CuNi2AuSn2 (P-3m1)

CuNi2AuSn2 was derived from CuPd2AuSn2 (P-3m1; itself made from Pd3AuSn2 by substitution) by replacing Pd by Ni.

Structure relaxed by PBE in a DFT program. Relaxed separately: the machine-learned potential PET-OMat-S.

Computing times, on virtual CPUs of a shared Intel Xeon (Granite Rapids) server
Method | k-points | One run
PBE | 10×10×7 | 64 s on 1 CPU
r2SCAN | 10×10×7 | 2 min on 1 CPU
PET-OMat-S | n/a | under 1 s on 1 CPU
One run is the wall time to compute the 6-atom cell from scratch, at fixed geometry with those k-points, plus any analysis of its bands, orbitals and charges, which differs between methods.

The density of states is a broadened average over interpolated bands, and can be 20% or more from the value at the Fermi level itself. The properties listed below are for a state with no moment on Ni.

Property | Method and value
Formation energy (eV/atom) | PBE gives −0.057, PET-OMat-S gives −0.073
Volume per atom (Å³) | PBE gives 15.80, PET-OMat-S gives 15.66
Bulk modulus (GPa) | PET-OMat-S gives 119
Density of states at E_F (states/eV per atom) | PBE gives 0.33

It has no band gap in PBE.

At 0 K, PET-OMat-S finds a vibration that is very soft or unstable.

The crystal is trigonal, P-3m1 (No. 164), with a = 4.487 Å, c = 5.437 Å. Its sites are Cu 1a (0, 0, 0); Ni 2d (2/3, 1/3, 0.265); Sn 2d (1/3, 2/3, 0.225); Au 1b (0, 0, 1/2).